Relaxed structures: Ir3RuO8

A uniaxial stress strained Ir3RuO8 along [100]. Positive strain is tensile. Indices refer to the conventional cell of the ordered crystal (Immm). On the tetragonal axes of the simpler crystal in which Ir and Ru aren't told apart, [100] is of the type <001>. The atoms and the rest of the lattice relaxed, so that the only stress is the imposed one.

Ir3RuO8 (Immm), relaxed in HSE06:
{"group": "Immm", "cell": {"a": 6.245, "b": 6.303, "c": 6.33}, "sites": [["Ir", "2d", 0, 0.5, 0], ["Ir", "4e", 0.2491, 0.5, 0.5], ["O", "4g", 0, 0.193, 0], ["O", "4h", 0, 0.3052, 0.5], ["O", "8m", 0.2495, 0, 0.3084], ["Ru", "2c", 0, 0, 0.5]]}

Ir3RuO8 (Immm), +1% uniaxial strain along [100], relaxed in r2SCAN:
{"group": "Immm", "cell": {"a": 6.322, "b": 6.322, "c": 6.36}, "sites": [["Ir", "2b", 0, 0.5, 0.5], ["Ir", "4i", 0, 0, 0.2488], ["O", "4g", 0, 0.1921, 0], ["O", "4h", 0, 0.1908, 0.5], ["O", "8m", 0.1907, 0.5, 0.2495], ["Ru", "2d", 0, 0.5, 0]]}

Ir3RuO8 (Immm), +1% uniaxial strain along [100], relaxed in PBEsol:
{"group": "Immm", "cell": {"a": 6.297, "b": 6.3, "c": 6.343}, "sites": [["Ir", "2b", 0, 0.5, 0.5], ["Ir", "4i", 0, 0, 0.2488], ["O", "4g", 0, 0.1918, 0], ["O", "4h", 0, 0.1906, 0.5], ["O", "8m", 0.1903, 0.5, 0.2491], ["Ru", "2d", 0, 0.5, 0]]}

Ir3RuO8 (Immm), +1% uniaxial strain along [100], relaxed in HSE06:
{"group": "Immm", "cell": {"a": 6.279, "b": 6.307, "c": 6.313}, "sites": [["Ir", "2c", 0, 0, 0.5], ["Ir", "4g", 0, 0.2491, 0], ["O", "4e", 0.1939, 0, 0], ["O", "4f", 0.1921, 0.5, 0], ["O", "8l", 0, 0.2504, 0.3094], ["Ru", "2b", 0, 0.5, 0.5]]}

Ir3RuO8 (Immm), +2% uniaxial strain along [100], relaxed in r2SCAN:
{"group": "Immm", "cell": {"a": 6.302, "b": 6.303, "c": 6.423}, "sites": [["Ir", "2d", 0, 0.5, 0], ["Ir", "4i", 0, 0, 0.2488], ["O", "4e", 0.1912, 0, 0], ["O", "4f", 0.1899, 0, 0.5], ["O", "8l", 0, 0.3101, 0.2504], ["Ru", "2b", 0, 0.5, 0.5]]}

Ir3RuO8 (Immm), +2% uniaxial strain along [100], relaxed in PBEsol:
{"group": "Immm", "cell": {"a": 6.277, "b": 6.279, "c": 6.405}, "sites": [["Ir", "2b", 0, 0.5, 0.5], ["Ir", "4i", 0, 0, 0.2488], ["O", "4g", 0, 0.1909, 0], ["O", "4h", 0, 0.1896, 0.5], ["O", "8m", 0.1894, 0.5, 0.2492], ["Ru", "2d", 0, 0.5, 0]]}

Ir3RuO8 (Immm), +2% uniaxial strain along [100], relaxed in HSE06:
{"group": "Immm", "cell": {"a": 6.257, "b": 6.296, "c": 6.37}, "sites": [["Ir", "2d", 0, 0.5, 0], ["Ir", "4i", 0, 0, 0.249], ["O", "4e", 0.1931, 0, 0], ["O", "4f", 0.1912, 0, 0.5], ["O", "8l", 0, 0.3103, 0.2502], ["Ru", "2b", 0, 0.5, 0.5]]}

Ir3RuO8 (Immm), +3% uniaxial strain along [100], relaxed in r2SCAN:
{"group": "Immm", "cell": {"a": 6.283, "b": 6.286, "c": 6.486}, "sites": [["Ir", "2d", 0, 0.5, 0], ["Ir", "4i", 0, 0, 0.2487], ["O", "4e", 0.1905, 0, 0], ["O", "4f", 0.1891, 0, 0.5], ["O", "8l", 0, 0.3108, 0.2502], ["Ru", "2b", 0, 0.5, 0.5]]}

Ir3RuO8 (Immm), +3% uniaxial strain along [100], relaxed in PBEsol:
{"group": "Immm", "cell": {"a": 6.26, "b": 6.26, "c": 6.468}, "sites": [["Ir", "2b", 0, 0.5, 0.5], ["Ir", "4i", 0, 0, 0.2487], ["O", "4g", 0, 0.1901, 0], ["O", "4h", 0, 0.1888, 0.5], ["O", "8m", 0.1887, 0.5, 0.2494], ["Ru", "2d", 0, 0.5, 0]]}

Ir3RuO8 (Immm), +3% uniaxial strain along [100], relaxed in HSE06:
{"group": "Immm", "cell": {"a": 6.235, "b": 6.282, "c": 6.432}, "sites": [["Ir", "2d", 0, 0.5, 0], ["Ir", "4i", 0, 0, 0.249], ["O", "4e", 0.1924, 0, 0], ["O", "4f", 0.1904, 0, 0.5], ["O", "8l", 0, 0.3112, 0.2499], ["Ru", "2b", 0, 0.5, 0.5]]}

Ir3RuO8 (Immm), +3% uniaxial strain along [100], other dimensions held, relaxed in r2SCAN:
{"group": "Immm", "cell": {"a": 6.342, "b": 6.344, "c": 6.486}, "sites": [["Ir", "2b", 0, 0.5, 0.5], ["Ir", "4i", 0, 0, 0.2487], ["O", "4g", 0, 0.1909, 0], ["O", "4h", 0, 0.1897, 0.5], ["O", "8m", 0.1897, 0.5, 0.2498], ["Ru", "2d", 0, 0.5, 0]]}

Ir3RuO8 (Immm), +3% uniaxial strain along [100], other dimensions held, relaxed in PBEsol:
{"group": "Immm", "cell": {"a": 6.318, "b": 6.322, "c": 6.468}, "sites": [["Ir", "2b", 0, 0.5, 0.5], ["Ir", "4i", 0, 0, 0.2487], ["O", "4g", 0, 0.1905, 0], ["O", "4h", 0, 0.1894, 0.5], ["O", "8m", 0.1893, 0.5, 0.2494], ["Ru", "2d", 0, 0.5, 0]]}

Ir3RuO8 (Immm), +3% uniaxial strain along [100], other dimensions held, relaxed in HSE06:
{"group": "Immm", "cell": {"a": 6.303, "b": 6.33, "c": 6.432}, "sites": [["Ir", "2d", 0, 0.5, 0], ["Ir", "4i", 0, 0, 0.249], ["O", "4e", 0.1929, 0, 0], ["O", "4f", 0.191, 0, 0.5], ["O", "8l", 0, 0.3106, 0.2499], ["Ru", "2b", 0, 0.5, 0.5]]}
